Relaxed structures: Hf3N4

In Hf3N4, a fraction x of the Hf atoms was replaced by Zr. Every composition used one cell of 7 atoms with 3 of these sites, and the atoms and the lattice relaxed.

Hf3N4 (C2/m), relaxed in r2SCAN-L (VASP):
{"group": "C2/m", "cell": {"a": 10.553, "b": 3.195, "c": 5.623, "beta": 105.42}, "sites": [["Hf", "2a", 0, 0, 0], ["Hf", "4i", 0.2274, 0, 0.7265], ["N", "4i", 0.1203, 0.5, 0.89], ["N", "4i", 0.154, 0, 0.3403]]}

Hf2ZrN4 (C2/m), relaxed in PBEsol (our DFT code) (doubtful: two programs disagree under PBEsol):
{"group": "C2/m", "cell": {"a": 10.591, "b": 3.199, "c": 5.605, "beta": 105.19}, "sites": [["Hf", "4i", 0.229, 0, 0.7283], ["N", "4i", 0.1215, 0.5, 0.89], ["N", "4i", 0.1547, 0, 0.3417], ["Zr", "2a", 0, 0, 0]]}

Hf2ZrN4 (C2/m), relaxed in r2SCAN-L (VASP):
{"group": "C2/m", "cell": {"a": 10.654, "b": 3.214, "c": 5.622, "beta": 105.17}, "sites": [["Hf", "4i", 0.2291, 0, 0.7278], ["N", "4i", 0.1221, 0.5, 0.8898], ["N", "4i", 0.1552, 0, 0.3418], ["Zr", "2a", 0, 0, 0]]}

HfZr2N4 (Cm), relaxed in PBEsol (our DFT code):
{"group": "Cm", "cell": {"a": 10.604, "b": 3.21, "c": 5.637, "beta": 105.5}, "sites": [["Hf", "2a", 0.2287, 0, 0.7292], ["N", "2a", 0.1204, 0.5, 0.8884], ["N", "2a", 0.1545, 0, 0.342], ["N", "2a", 0.344, 0.5, 0.6607], ["N", "2a", 0.3791, 0, 0.107], ["Zr", "2a", 0.0006, 0, 0.9989], ["Zr", "2a", 0.2727, 0.5, 0.274]]}

Zr3N4 (C2/m), relaxed in r2SCAN (our DFT code):
{"group": "C2/m", "cell": {"a": 10.699, "b": 3.243, "c": 5.702, "beta": 105.89}, "sites": [["N", "4i", 0.1197, 0.5, 0.8918], ["N", "4i", 0.1567, 0, 0.3391], ["Zr", "2a", 0, 0, 0], ["Zr", "4i", 0.2268, 0, 0.7261]]}

Zr3N4 (C2/m), relaxed in PBEsol (our DFT code):
{"group": "C2/m", "cell": {"a": 10.618, "b": 3.221, "c": 5.669, "beta": 105.8}, "sites": [["N", "4i", 0.1198, 0.5, 0.8915], ["N", "4i", 0.1558, 0, 0.3397], ["Zr", "2a", 0, 0, 0], ["Zr", "4i", 0.2271, 0, 0.727]]}

Zr3N4 (C2/m), relaxed in r2SCAN-L (VASP):
{"group": "C2/m", "cell": {"a": 10.696, "b": 3.243, "c": 5.704, "beta": 105.81}, "sites": [["N", "4i", 0.1197, 0.5, 0.8911], ["N", "4i", 0.1559, 0, 0.3395], ["Zr", "2a", 0, 0, 0], ["Zr", "4i", 0.2267, 0, 0.7262]]}
